Monoclinic TiPS3 from first principles

TiPS3 was built from MnPS3 (C2/m) by replacing Mn by Ti.

How was it computed?
We optimised the atoms and lattice with plane-wave rev-vdW-DF2 in VASP, keeping the symmetry.

Computing times, on virtual CPUs of a shared server
Method | k-points | One run
rev-vdW-DF2 (VASP) | 7×7×5 | 1.9 min on 8 CPUs
r2SCAN+rVV10 (VASP) | 7×7×5 | 12 min on 6 CPUs
HSE06 (VASP) | 4×4×3 | 8.9 min on 16 CPUs
One run is the wall time to compute the 10-atom cell from scratch, at fixed geometry with those k-points, plus any analysis of its bands, orbitals and charges, which differs between methods.

The formation energy's elemental references include orthorhombic P and the S8 molecule. The density of states is a broadened average over interpolated bands, and can be 20% or more from the value at the Fermi level itself.

Where are the atoms?
The crystal is monoclinic (C2/m). Its primitive cell in extended XYZ format, in Å:
10
Lattice="2.953 -5.1123 -0.0048 2.953 5.1123 -0.0048 -1.9574 0 6.2805" pbc="T T T"
P 0.007 0 1.111
P 3.942 0 5.16
S 1.014 -1.75 1.57
S 2.935 -1.75 4.701
S 0.058 0 4.708
S 3.89 0 1.563
S 2.935 1.75 4.701
S 1.014 1.75 1.57
Ti 2.953 1.704 -0.005
Ti 2.953 -1.704 -0.005

What does the calculation predict?
Formation energy (eV/atom): rev-vdW-DF2 gives −0.828
Volume per atom (Å³): rev-vdW-DF2 gives 18.95
Density of states at E_F (states/eV per atom): rev-vdW-DF2 gives 0.59

It has no band gap in rev-vdW-DF2, and the states at the Fermi level are mainly Ti d.